Relaxed structures: Hf4CN2

In Hf4CN2, one Hf atom in 20 (4-fold site) was replaced by V, Zr or Sn. All runs used one cell of 35 atoms, in which the atoms and the lattice relaxed.

Hf4CN2 (I-4m2), relaxed in r2SCAN:
{"group": "I-4m2", "cell": {"a": 4.547, "c": 9.178}, "sites": [["C", "2c", 0, 0.5, 0.25], ["Hf", "4e", 0, 0, 0.2611], ["Hf", "4f", 0, 0.5, 0.0004], ["N", "2b", 0, 0, 0.5], ["N", "2d", 0, 0.5, 0.75]]}

Hf4CN2 (I-4m2), relaxed in r2SCAN+D3(BJ)-ATM:
{"group": "I-4m2", "cell": {"a": 4.539, "c": 9.158}, "sites": [["C", "2c", 0, 0.5, 0.25], ["Hf", "4e", 0, 0, 0.2609], ["Hf", "4f", 0, 0.5, 0.0004], ["N", "2b", 0, 0, 0.5], ["N", "2d", 0, 0.5, 0.75]]}

Zr substituting for Hf (4-fold site) in Hf4CN2 (I-4m2), 1 in 20, relaxed in r2SCAN:
35
Lattice="-2.2947 6.7664 4.5978 -6.8816 -2.2546 4.5978 2.2947 -6.7664 4.5978" pbc="T T T"
C -0.001 -2.256 2.294
N -2.297 0 2.305
Hf 0 0 2.399
Hf -2.302 -4.502 4.605
N -0.038 -4.514 4.596
Hf 0.001 -2.26 4.597
Hf -4.588 -2.25 4.597
N -4.549 0.003 4.596
Hf -2.285 -0.008 4.605
Hf -4.584 2.253 4.596
Hf -2.294 4.529 4.604
Hf -4.589 -4.51 6.792
Hf 0.001 -4.51 6.789
Hf -4.589 0 6.789
Hf -4.588 4.511 6.787
C -2.293 -4.51 6.893
N -4.586 -2.254 6.904
N -0.002 -2.256 6.904
C -6.882 0.001 6.918
C -2.295 0 6.893
N -4.585 2.256 6.903
Hf -2.292 -6.766 6.999
Hf -2.294 -2.255 7.002
Hf -6.883 2.256 6.997
Hf -2.296 2.256 6.999
Zr -4.587 -6.766 9.198
N -6.879 -2.259 9.194
Hf -4.588 -2.273 9.202
N -2.294 -2.255 9.193
Hf -6.882 0.001 9.196
Hf -2.298 0.003 9.193
N -6.885 2.261 9.194
Hf -6.88 -2.255 11.39
C -4.586 -2.255 11.489
N -6.882 0.001 11.471

Zr substituting for Hf (4-fold site) in Hf4CN2 (I-4m2), 1 in 20, relaxed in PBE:
35
Lattice="-2.2904 6.8347 4.6133 -6.8701 -2.2778 4.6133 2.2904 -6.8347 4.6133" pbc="T T T"
C -0.001 -2.278 2.305
N -2.291 0.001 2.308
Hf 0.001 0 2.412
Hf -2.297 -4.553 4.62
N -0.031 -4.558 4.613
Hf -4.576 -2.275 4.609
Hf -0.004 -2.281 4.609
N -4.549 0.002 4.613
Hf -2.283 -0.003 4.62
Hf -4.574 2.276 4.609
Hf -2.29 4.565 4.619
Hf -4.581 -4.557 6.814
Hf 0.001 -4.556 6.81
Hf -4.581 -0.001 6.81
Hf -4.58 4.557 6.81
C -2.29 -4.556 6.919
N -4.579 -2.278 6.922
N -0.001 -2.278 6.922
C -6.87 0 6.938
C -2.29 0 6.919
N -4.579 2.278 6.921
Hf -2.289 -6.835 7.028
Hf -2.29 -2.278 7.03
Hf -6.871 2.279 7.026
Hf -2.291 2.278 7.028
Zr -4.58 -6.834 9.229
N -6.867 -2.281 9.227
Hf -4.58 -2.286 9.233
N -2.29 -2.278 9.226
Hf -6.87 0 9.224
Hf -2.297 0.003 9.222
N -6.873 2.281 9.227
Hf -6.869 -2.277 11.427
C -4.579 -2.278 11.532
N -6.87 0 11.511

Sn substituting for Hf (4-fold site) in Hf4CN2 (I-4m2), 1 in 20, relaxed in r2SCAN:
35
Lattice="-2.2918 6.8163 4.616 -6.854 -2.2649 4.616 2.2918 -6.8163 4.616" pbc="T T T"
C 0.013 -2.305 2.317
N -2.295 0.012 2.307
Hf -2.335 -4.463 4.631
Hf 0.075 -2.291 4.613
Hf -4.641 -2.247 4.613
Hf -2.232 -0.075 4.631
Hf -2.295 4.568 4.616
N -0.174 -4.57 4.65
N -4.393 0.032 4.65
Hf -4.583 -4.566 6.826
Hf -4.575 4.547 6.808
C -2.305 -4.553 6.931
Hf -0.037 -4.545 6.851
N 0.015 -2.302 6.912
N -4.582 -2.236 6.912
Hf -4.53 0.007 6.851
C -2.261 0.015 6.931
N -4.564 2.266 6.923
Hf -2.277 -6.812 7.028
Hf -6.842 -2.278 7.027
C -6.856 0.007 6.969
Hf -6.87 2.291 7.027
Hf -2.289 2.274 7.028
Hf -2.283 -2.269 7.057
Hf -2.355 -4.544 9.229
N -6.836 -2.284 9.237
Hf -4.563 -2.29 9.232
N -2.283 -2.269 9.243
Hf -6.856 0.007 9.184
Hf -2.211 0.006 9.229
N -6.876 2.297 9.237
Sn -4.564 -6.81 9.293
N -6.856 0.007 11.284
Hf -6.838 -2.237 11.442
C -4.579 -2.233 11.549

Sn substituting for Hf (4-fold site) in Hf4CN2 (I-4m2), 1 in 20, relaxed in PBE:
35
Lattice="-2.3042 6.8423 4.6303 -6.8967 -2.2754 4.6303 2.3042 -6.8423 4.6303" pbc="T T T"
C 0.009 -2.308 2.322
N -2.302 0.011 2.313
Hf -2.354 -4.501 4.645
Hf -4.651 -2.258 4.627
Hf 0.056 -2.3 4.627
Hf -2.242 -0.056 4.645
Hf -2.308 4.585 4.632
N -0.177 -4.58 4.659
N -4.418 0.022 4.659
Hf -4.611 -4.59 6.843
Hf -4.602 4.564 6.827
Hf -0.037 -4.563 6.866
N -4.606 -2.254 6.938
N 0.01 -2.303 6.938
Hf -4.558 0.006 6.866
N -4.597 2.274 6.944
C -2.321 -4.57 6.955
Hf -6.884 -2.285 7.049
C -6.898 0.005 6.997
C -2.274 0.013 6.955
Hf -6.912 2.294 7.049
Hf -2.284 -6.839 7.05
Hf -2.298 -2.279 7.079
Hf -2.312 2.282 7.05
Hf -6.898 0.005 9.216
Sn -4.594 -6.838 9.318
Hf -2.342 -4.567 9.257
N -6.877 -2.293 9.264
Hf -4.592 -2.3 9.262
N -2.298 -2.279 9.269
Hf -2.254 0.01 9.257
N -6.92 2.303 9.265
N -6.898 0.005 11.337
Hf -6.881 -2.243 11.473
C -4.605 -2.249 11.583

Sn substituting for Hf (4-fold site) in Hf4CN2 (I-4m2), 1 in 20, relaxed in r2SCAN+D3(BJ)-ATM:
35
Lattice="-2.2861 6.8041 4.6064 -6.8366 -2.2607 4.6064 2.2861 -6.8041 4.6064" pbc="T T T"
C 0.013 -2.301 2.311
N -2.29 0.012 2.302
N -0.17 -4.564 4.64
Hf -2.327 -4.447 4.62
Hf 0.075 -2.287 4.604
Hf -4.63 -2.243 4.604
Hf -2.227 -0.083 4.62
N -4.385 0.034 4.64
Hf -2.288 4.559 4.606
Hf -4.571 -4.556 6.813
Hf -0.036 -4.538 6.839
Hf -4.519 0.007 6.839
Hf -4.564 4.539 6.796
C -2.299 -4.545 6.916
N 0.016 -2.298 6.899
N -4.571 -2.232 6.899
C -2.256 0.015 6.916
N -4.551 2.261 6.908
Hf -2.272 -6.8 7.011
Hf -6.825 -2.274 7.011
Hf -2.277 -2.265 7.04
C -6.839 0.007 6.954
Hf -6.852 2.287 7.011
Hf -2.283 2.27 7.011
Hf -2.352 -4.536 9.209
N -6.821 -2.279 9.217
Hf -4.553 -2.285 9.212
N -2.277 -2.265 9.224
Hf -6.839 0.007 9.165
Hf -2.203 0.006 9.209
N -6.857 2.292 9.217
Sn -4.553 -6.798 9.273
N -6.839 0.007 11.264
Hf -6.82 -2.235 11.42
C -4.567 -2.229 11.524
